Relaxed structures: Cd5Se3Te2

One point defect at a time was put into Cd5Se3Te2: Se vacancy (site 2 of 2); Cd vacancy (site 1 of 3); Cd vacancy (site 2 of 3). The perfect cell has 30 atoms. Its lattice was held, and the atoms relaxed.

Cd5Se3Te2 (I-4m2), relaxed in PBEsol:
{"group": "I-4m2", "cell": {"a": 4.427, "c": 31.074}, "sites": [["Cd", "2b", 0, 0, 0.5], ["Cd", "4e", 0, 0, 0.094], ["Cd", "4e", 0, 0, 0.2973], ["Se", "2d", 0, 0.5, 0.75], ["Se", "4f", 0, 0.5, 0.5469], ["Te", "4f", 0, 0.5, 0.1484]]}

A neutral Se vacancy (site 2 of 2) in Cd5Se3Te2 (I-4m2), 30-atom cell, relaxed in PBEsol:
29
Lattice="4.4267 -4.4267 0 4.4267 8.8535 0 -2.2134 2.2134 15.5372" pbc="T T T"
Cd 4.444 4.421 0.012
Cd 8.84 4.432 0.001
Se 2.228 0.052 1.459
Se 2.213 4.369 1.494
Se 6.639 4.402 1.539
Cd 2.27 -2.154 2.927
Cd 6.532 2.129 3.002
Cd 2.21 2.204 3.082
Te 4.413 6.574 4.606
Te 4.366 -1.982 4.795
Te 4.373 2.023 4.853
Cd 3.723 8.881 5.902
Cd 4.32 4.377 6.371
Cd 3.919 0.02 6.98
Se 2.129 4.295 7.827
Se 6.528 4.56 7.889
Cd 2.487 -1.64 8.942
Cd 2.443 1.842 9.016
Cd 2.354 6.585 9.212
Te 0.178 2.156 10.742
Te 4.696 6.701 10.726
Te 4.534 2.179 10.881
Cd 0.119 4.345 12.53
Cd 4.516 4.481 12.482
Cd 4.436 8.838 12.518
Se 2.267 -0.029 13.996
Se 2.321 4.432 14.034
Se 2.259 8.849 14.051
Cd 2.247 2.185 15.488

A neutral Cd vacancy (site 1 of 3) in Cd5Se3Te2 (I-4m2), 30-atom cell, relaxed in PBEsol:
29
Lattice="4.4267 -4.4267 0 4.4267 8.8535 0 -2.2134 2.2134 15.5372" pbc="T T T"
Cd 4.24 -0.037 0.022
Cd 4.614 4.463 0.022
Cd 0 0 0.152
Se 2.213 4.427 1.332
Se 2.177 -0.156 1.634
Se 6.677 4.582 1.634
Cd 2.51 2.178 2.573
Cd 6.343 2.249 2.573
Te 3.619 -2.281 4.581
Te 4.427 2.213 4.641
Te 5.234 6.707 4.581
Cd 4.29 -0.118 6.274
Cd 0 0 6.323
Cd 4.564 4.545 6.274
Se 2.213 4.427 7.6
Se 2.174 0.082 7.851
Se 6.68 4.345 7.851
Cd 2.213 -2.213 9.244
Cd 2.232 2.335 9.256
Cd 2.195 6.518 9.256
Te 0.006 2.257 10.935
Te 4.42 6.597 10.935
Te 4.427 2.213 10.959
Cd 0 0 12.593
Cd -0.025 4.443 12.687
Cd 4.452 4.41 12.687
Se 2.179 -0.033 14.116
Se 2.213 4.427 14.13
Se 2.248 8.887 14.116

A neutral Cd vacancy (site 2 of 3) in Cd5Se3Te2 (I-4m2), 30-atom cell, relaxed in PBEsol:
{"group": "F222", "cell": {"a": 6.26, "b": 18.781, "c": 31.074}, "sites": [["Cd", "8f", 0, 0.1639, 0.5], ["Cd", "8g", 0, 0, 0.2014], ["Cd", "8g", 0, 0, 0.4127], ["Cd", "16k", 0.001, 0.1664, 0.7018], ["Cd", "16k", 0.0101, 0.1632, 0.0902], ["Se", "4d", 0.25, 0.25, 0.75], ["Se", "8h", 0.25, 0.25, 0.5471], ["Se", "8i", 0.25, 0.0834, 0.25], ["Se", "16k", 0.2389, 0.0795, 0.0423], ["Te", "8h", 0.25, 0.25, 0.147], ["Te", "16k", 0.2474, 0.0827, 0.6464]]}
